Relaxed structures: HfSbTe4

The Sb and Hf atoms of HfSbTe4 were arranged in different patterns on the sites that they share. All patterns used one cell of 24 atoms with 8 of these sites, and the atoms and the lattice relaxed.

HfSbTe4 (C2/m), C2/m order with 67% unlike pairs, relaxed in r2SCAN+D3(BJ) (VASP):
{"group": "C2/m", "cell": {"a": 15.041, "b": 3.941, "c": 7.375, "beta": 118.99}, "sites": [["Hf", "2a", 0, 0, 0], ["Sb", "2d", 0, 0.5, 0.5], ["Te", "4i", 0.1299, 0.5, 0.2913], ["Te", "4i", 0.1347, 0, 0.8213]]}

HfSbTe4 (C2/m), C2/m order with 67% unlike pairs, relaxed in rev-vdW-DF2 (VASP):
{"group": "C2/m", "cell": {"a": 14.675, "b": 3.946, "c": 7.462, "beta": 119.27}, "sites": [["Hf", "2a", 0, 0, 0], ["Sb", "2d", 0, 0.5, 0.5], ["Te", "4i", 0.134, 0.5, 0.2908], ["Te", "4i", 0.1404, 0, 0.8283]]}

HfSbTe4 (P2/m), relaxed in r2SCAN+D3(BJ) (VASP):
{"group": "P2/m", "cell": {"a": 6.632, "b": 3.954, "c": 7.354, "beta": 91.17}, "sites": [["Hf", "1c", 0, 0, 0.5], ["Sb", "1b", 0, 0.5, 0], ["Te", "2m", 0.2641, 0, 0.8158], ["Te", "2n", 0.2595, 0.5, 0.3422]]}

HfSbTe4 (P2/m), relaxed in rev-vdW-DF2 (VASP):
{"group": "P2/m", "cell": {"a": 6.503, "b": 3.954, "c": 7.422, "beta": 91.32}, "sites": [["Hf", "1c", 0, 0, 0.5], ["Sb", "1b", 0, 0.5, 0], ["Te", "2m", 0.2727, 0, 0.8119], ["Te", "2n", 0.2665, 0.5, 0.3435]]}

HfSbTe4 (C2), relaxed in rev-vdW-DF2 (VASP):
{"group": "C2", "cell": {"a": 14.253, "b": 8.218, "c": 14.785, "beta": 118.4}, "sites": [["Hf", "2a", 0, 0.2375, 0], ["Hf", "2b", 0, 0.9926, 0.5], ["Hf", "4c", 0.2499, 0.9893, 0.0004], ["Sb", "2a", 0, 0.7378, 0], ["Sb", "2b", 0, 0.4907, 0.5], ["Sb", "4c", 0.2492, 0.7436, 0.4987], ["Te", "4c", 0.0908, 0.9961, 0.3636], ["Te", "4c", 0.0953, 0.4919, 0.356], ["Te", "4c", 0.1019, 0.2398, 0.8687], ["Te", "4c", 0.1089, 0.7387, 0.8674], ["Te", "4c", 0.1466, 0.2305, 0.6368], ["Te", "4c", 0.1473, 0.7547, 0.6375], ["Te", "4c", 0.1518, 0.9987, 0.131], ["Te", "4c", 0.1532, 0.4759, 0.1331]]}

HfSbTe4 (P-3m1), C2/m order with 0% unlike pairs, relaxed in r2SCAN+D3(BJ) (VASP):
{"group": "P-3m1", "cell": {"a": 4.021, "c": 13.727}, "sites": [["Hf", "1b", 0, 0, 0.5], ["Sb", "1a", 0, 0, 0], ["Te", "2d", "1/3", "2/3", 0.1352], ["Te", "2d", "1/3", "2/3", 0.6253]]}

HfSbTe4 (started in P-3m1), C2/m order with 0% unlike pairs, relaxed in rev-vdW-DF2 (VASP):
{"group": "C2/m", "cell": {"a": 6.914, "b": 3.992, "c": 13.704, "beta": 90.01}, "sites": [["Hf", "2c", 0, 0, 0.5], ["Sb", "2a", 0, 0, 0], ["Te", "4i", 0.1667, 0.5, 0.6279], ["Te", "4i", 0.1667, 0.5, 0.1412]]}
